Relaxed structures: InTe

In InTe, every Te atom was replaced by N, P or Se. Each began in the structure of InTe, and the atoms and the lattice relaxed within its symmetry.

InP (Fm-3m), relaxed in PBEsol (VASP):
{"group": "Fm-3m", "cell": {"a": 5.459}, "sites": [["In", "4a", 0, 0, 0], ["P", "4b", 0, 0, 0.5]]}

InSe (Fm-3m), held on the lattice of InTe, relaxed in PBEsol (VASP):
{"group": "Fm-3m", "cell": {"a": 6.16}, "sites": [["In", "4a", 0, 0, 0], ["Se", "4b", 0, 0, 0.5]]}
